Relaxed structures: Si4CGe3

One point defect at a time was put into Si4CGe3: Si vacancy (next to 4 Ge); Ge vacancy (site 1 of 2); Si-on-Ge antisite (site 2 of 2). The perfect cell has 32 atoms. Its lattice was held, and the atoms relaxed.

Si4CGe3 (Pmm2), relaxed in r2SCAN+rVV10:
{"group": "Pmm2", "cell": {"a": 3.686, "b": 7.446, "c": 5.217}, "sites": [["C", "1d", 0.5, 0.5, 0.7413], ["Ge", "1c", 0.5, 0, 0.7491], ["Ge", "2g", 0, 0.2722, 0.2482], ["Si", "1a", 0, 0, 0.0279], ["Si", "1b", 0, 0.5, 0.9323], ["Si", "2h", 0.5, 0.2891, 0.5265]]}

A neutral Si vacancy (next to 4 Ge) in Si4CGe3 (Pmm2), 32-atom cell, relaxed in r2SCAN:
{"group": "Fmm2", "cell": {"a": 14.783, "b": 14.916, "c": 10.459}, "sites": [["C", "16e", 0.1236, 0.2473, 0.6303], ["Ge", "8c", 0, 0.1131, 0.3748], ["Ge", "8c", 0, 0.1428, 0.8804], ["Ge", "8d", 0.0969, 0, 0.6276], ["Ge", "8d", 0.1342, 0, 0.1194], ["Ge", "16e", 0.2474, 0.1346, 0.3745], ["Si", "4a", 0, 0, 0.9884], ["Si", "8b", 0.25, 0.25, 0.0326], ["Si", "8c", 0, 0.2383, 0.534], ["Si", "8d", 0.2309, 0, 0.4876], ["Si", "16e", 0.1236, 0.1438, 0.2335], ["Si", "16e", 0.1237, 0.1433, 0.7402]]}

A neutral Si vacancy (next to 4 Ge) in Si4CGe3 (Pmm2), 32-atom cell, relaxed in PBEsol:
{"group": "Fmm2", "cell": {"a": 14.697, "b": 14.905, "c": 10.44}, "sites": [["C", "16e", 0.1236, 0.247, 0.6295], ["Ge", "8c", 0, 0.109, 0.3774], ["Ge", "8c", 0, 0.1442, 0.8809], ["Ge", "8d", 0.0948, 0, 0.6264], ["Ge", "8d", 0.1353, 0, 0.1194], ["Ge", "16e", 0.2471, 0.1355, 0.3746], ["Si", "4a", 0, 0, 0.9879], ["Si", "8b", 0.25, 0.25, 0.035], ["Si", "8c", 0, 0.2367, 0.5351], ["Si", "8d", 0.2293, 0, 0.4864], ["Si", "16e", 0.1226, 0.1444, 0.2329], ["Si", "16e", 0.1238, 0.1432, 0.7393]]}

A neutral Si vacancy (next to 4 Ge) in Si4CGe3 (Pmm2), 32-atom cell, relaxed in r2SCAN+rVV10:
{"group": "Fmm2", "cell": {"a": 14.743, "b": 14.893, "c": 10.435}, "sites": [["C", "16e", 0.1235, 0.2471, 0.6301], ["Ge", "8c", 0, 0.1114, 0.3749], ["Ge", "8c", 0, 0.1432, 0.8808], ["Ge", "8d", 0.0963, 0, 0.6279], ["Ge", "8d", 0.1347, 0, 0.1191], ["Ge", "16e", 0.2473, 0.1348, 0.3746], ["Si", "4a", 0, 0, 0.9884], ["Si", "8b", 0.25, 0.25, 0.0329], ["Si", "8c", 0, 0.2375, 0.5338], ["Si", "8d", 0.2302, 0, 0.4873], ["Si", "16e", 0.1234, 0.1438, 0.2332], ["Si", "16e", 0.1237, 0.1431, 0.7403]]}

A neutral Si vacancy (next to 4 Ge) in Si4CGe3 (Pmm2), 32-atom cell, relaxed in HISS:
{"group": "Fmm2", "cell": {"a": 14.715, "b": 14.827, "c": 10.433}, "sites": [["C", "16e", 0.1238, 0.2467, 0.6304], ["Ge", "8c", 0, 0.1074, 0.3709], ["Ge", "8c", 0, 0.1438, 0.8816], ["Ge", "8d", 0.0953, 0, 0.631], ["Ge", "8d", 0.1359, 0, 0.1175], ["Ge", "16e", 0.247, 0.1346, 0.375], ["Si", "4a", 0, 0, 0.9889], ["Si", "8b", 0.25, 0.25, 0.0324], ["Si", "8c", 0, 0.2356, 0.5325], ["Si", "8d", 0.2281, 0, 0.4877], ["Si", "16e", 0.1237, 0.1432, 0.7419], ["Si", "16e", 0.1241, 0.1438, 0.2323]]}

A neutral Ge vacancy (site 1 of 2) in Si4CGe3 (Pmm2), 32-atom cell, relaxed in r2SCAN:
31
Lattice="7.3915 0 5.2296 -7.3915 0 5.2296 0 -7.4578 -5.2296" pbc="T T T"
Ge 0 -5.765 -3.944
Ge -1.831 -7.45 -1.237
Ge 1.831 -7.45 -1.237
Si 0 -3.343 -0.414
Si 0 -0.58 -0.024
Si 0 -7.3 0.213
Ge -3.697 -5.426 1.307
Ge 3.697 -5.426 1.307
Ge 0 -5.132 1.284
Ge -3.377 -2.026 1.317
Ge 3.377 -2.026 1.317
Si -5.396 -2.142 2.662
Si 5.396 -2.142 2.662
Si -5.562 -5.33 2.755
Si 5.562 -5.33 2.755
Si -1.828 -5.246 2.755
Si 1.828 -5.246 2.755
Si -1.406 -2.158 2.863
Si 1.406 -2.158 2.863
C -5.53 -3.684 3.81
C 5.53 -3.684 3.81
C -1.802 -3.728 3.941
C 1.802 -3.728 3.941
Si -3.732 -3.707 4.88
Si 3.732 -3.707 4.88
Si 0 -3.862 4.974
Si -3.757 -0.012 5.367
Si 3.757 -0.012 5.367
Ge 0 -2.006 6.534
Ge -1.844 -0.008 9.073
Ge 1.844 -0.008 9.073

A neutral Ge vacancy (site 1 of 2) in Si4CGe3 (Pmm2), 32-atom cell, relaxed in PBEsol:
31
Lattice="7.3483 0 5.2201 -7.3483 0 5.2201 0 -7.4524 -5.2201" pbc="T T T"
Ge 0 -5.777 -3.957
Ge -1.819 -7.45 -1.25
Ge 1.819 -7.45 -1.25
Si 0 -3.318 -0.438
Si 0 -0.644 0.023
Si 0 -7.284 0.231
Ge -3.677 -5.407 1.293
Ge 3.677 -5.407 1.293
Ge 0 -5.091 1.265
Ge -3.333 -2.042 1.316
Ge 3.333 -2.042 1.316
Si -5.355 -2.145 2.662
Si 5.355 -2.145 2.662
Si -5.536 -5.315 2.762
Si 5.536 -5.315 2.762
Si -1.815 -5.234 2.766
Si 1.815 -5.234 2.766
Si -1.355 -2.17 2.846
Si 1.355 -2.17 2.846
C -5.497 -3.678 3.814
C 5.497 -3.678 3.814
C -1.793 -3.718 3.945
C 1.793 -3.718 3.945
Si -3.703 -3.699 4.841
Si 3.703 -3.699 4.841
Si 0 -3.858 4.953
Si -3.737 -0.017 5.369
Si 3.737 -0.017 5.369
Ge 0 -2.01 6.525
Ge -1.816 -0.007 9.06
Ge 1.816 -0.007 9.06

A neutral Ge vacancy (site 1 of 2) in Si4CGe3 (Pmm2), 32-atom cell, relaxed in r2SCAN+rVV10:
31
Lattice="7.3713 0 5.2175 -7.3713 0 5.2175 0 -7.4463 -5.2175" pbc="T T T"
Ge 0 -5.763 -3.938
Ge -1.826 -7.44 -1.238
Ge 1.826 -7.44 -1.238
Si 0 -3.333 -0.416
Si 0 -0.593 -0.014
Si 0 -7.286 0.217
Ge -3.687 -5.416 1.301
Ge 3.687 -5.416 1.301
Ge 0 -5.117 1.277
Ge -3.361 -2.025 1.314
Ge 3.361 -2.025 1.314
Si -5.378 -2.138 2.655
Si 5.378 -2.138 2.655
Si -5.548 -5.322 2.751
Si 5.548 -5.322 2.751
Si -1.822 -5.238 2.751
Si 1.822 -5.238 2.751
Si -1.392 -2.154 2.853
Si 1.392 -2.154 2.853
C -5.515 -3.677 3.803
C 5.515 -3.677 3.803
C -1.796 -3.72 3.935
C 1.796 -3.72 3.935
Si -3.719 -3.7 4.865
Si 3.719 -3.7 4.865
Si 0 -3.858 4.964
Si -3.748 -0.013 5.356
Si 3.748 -0.013 5.356
Ge 0 -2.004 6.52
Ge -1.836 -0.007 9.051
Ge 1.836 -0.007 9.051

A neutral Ge vacancy (site 1 of 2) in Si4CGe3 (Pmm2), 32-atom cell, relaxed in HISS:
31
Lattice="7.3577 0 5.2164 -7.3577 0 5.2164 0 -7.4133 -5.2164" pbc="T T T"
Ge 0 -5.749 -3.934
Ge -1.823 -7.405 -1.224
Ge 1.823 -7.405 -1.224
Si 0 -3.321 -0.42
Si 0 -0.571 -0.056
Si 0 -7.25 0.218
Ge -3.68 -5.39 1.302
Ge 3.68 -5.39 1.302
Ge 0 -5.09 1.284
Ge -3.35 -2.017 1.312
Ge 3.35 -2.017 1.312
Si -5.367 -2.132 2.65
Si 5.367 -2.132 2.65
Si -5.537 -5.299 2.748
Si 5.537 -5.299 2.748
Si -1.821 -5.21 2.747
Si 1.821 -5.21 2.747
Si -1.394 -2.148 2.872
Si 1.394 -2.148 2.872
C -5.512 -3.661 3.799
C 5.512 -3.661 3.799
C -1.798 -3.709 3.938
C 1.798 -3.709 3.938
Si -3.719 -3.683 4.866
Si 3.719 -3.683 4.866
Si 0 -3.849 4.965
Si -3.743 -0.011 5.357
Si 3.743 -0.011 5.357
Ge 0 -1.994 6.512
Ge -1.845 -0.007 9.042
Ge 1.845 -0.007 9.042

A neutral Si-on-Ge antisite (site 2 of 2) in Si4CGe3 (Pmm2), 32-atom cell, relaxed in r2SCAN:
{"group": "Fmm2", "cell": {"a": 14.783, "b": 14.916, "c": 10.459}, "sites": [["C", "8b", 0.25, 0.25, 0.2548], ["C", "8c", 0, 0.2494, 0.2545], ["Ge", "4a", 0, 0, 0.7504], ["Ge", "8d", 0.2494, 0, 0.2503], ["Ge", "16e", 0.1247, 0.1358, 0.5006], ["Ge", "16e", 0.1249, 0.1359, 0.0011], ["Si", "4a", 0, 0, 0.249], ["Si", "8c", 0, 0.1427, 0.3601], ["Si", "8c", 0, 0.1451, 0.8619], ["Si", "8d", 0.1232, 0, 0.1126], ["Si", "8d", 0.1253, 0, 0.6115], ["Si", "16e", 0.1248, 0.25, 0.6585], ["Si", "16e", 0.2499, 0.1445, 0.3621]]}

A neutral Si-on-Ge antisite (site 2 of 2) in Si4CGe3 (Pmm2), 32-atom cell, relaxed in PBEsol:
{"group": "Fmm2", "cell": {"a": 14.697, "b": 14.905, "c": 10.44}, "sites": [["C", "8b", 0.25, 0.25, 0.2539], ["C", "8c", 0, 0.2493, 0.2537], ["Ge", "4a", 0, 0, 0.751], ["Ge", "8d", 0.2493, 0, 0.2509], ["Ge", "16e", 0.1246, 0.1366, 0.501], ["Ge", "16e", 0.1249, 0.1367, 0.0014], ["Si", "4a", 0, 0, 0.2495], ["Si", "8c", 0, 0.143, 0.3593], ["Si", "8c", 0, 0.1456, 0.8612], ["Si", "8d", 0.123, 0, 0.1116], ["Si", "8d", 0.1254, 0, 0.6105], ["Si", "16e", 0.1248, 0.25, 0.1605], ["Si", "16e", 0.2499, 0.1449, 0.3615]]}

A neutral Si-on-Ge antisite (site 2 of 2) in Si4CGe3 (Pmm2), 32-atom cell, relaxed in r2SCAN+rVV10:
{"group": "Fmm2", "cell": {"a": 14.743, "b": 14.893, "c": 10.435}, "sites": [["C", "8b", 0.25, 0.25, 0.2545], ["C", "8c", 0, 0.2494, 0.2542], ["Ge", "4a", 0, 0, 0.7507], ["Ge", "8d", 0.2494, 0, 0.2506], ["Ge", "16e", 0.1247, 0.1359, 0.5007], ["Ge", "16e", 0.1249, 0.136, 0.0011], ["Si", "4a", 0, 0, 0.2493], ["Si", "8c", 0, 0.1427, 0.36], ["Si", "8c", 0, 0.1451, 0.8618], ["Si", "8d", 0.1232, 0, 0.1125], ["Si", "8d", 0.1253, 0, 0.6114], ["Si", "16e", 0.1248, 0.25, 0.6587], ["Si", "16e", 0.2499, 0.1445, 0.362]]}

A neutral Si-on-Ge antisite (site 2 of 2) in Si4CGe3 (Pmm2), 32-atom cell, relaxed in HISS:
{"group": "Fmm2", "cell": {"a": 14.715, "b": 14.827, "c": 10.433}, "sites": [["C", "8b", 0.25, 0.25, 0.2555], ["C", "8c", 0, 0.2495, 0.2552], ["Ge", "4a", 0, 0, 0.7492], ["Ge", "8d", 0.2493, 0, 0.2494], ["Ge", "16e", 0.1247, 0.1354, 0.5001], ["Ge", "16e", 0.1249, 0.1355, 0.0006], ["Si", "4a", 0, 0, 0.2479], ["Si", "8c", 0, 0.1426, 0.3608], ["Si", "8c", 0, 0.1449, 0.8625], ["Si", "8d", 0.1233, 0, 0.1137], ["Si", "8d", 0.1254, 0, 0.6126], ["Si", "16e", 0.1247, 0.25, 0.6575], ["Si", "16e", 0.2499, 0.1443, 0.3628]]}
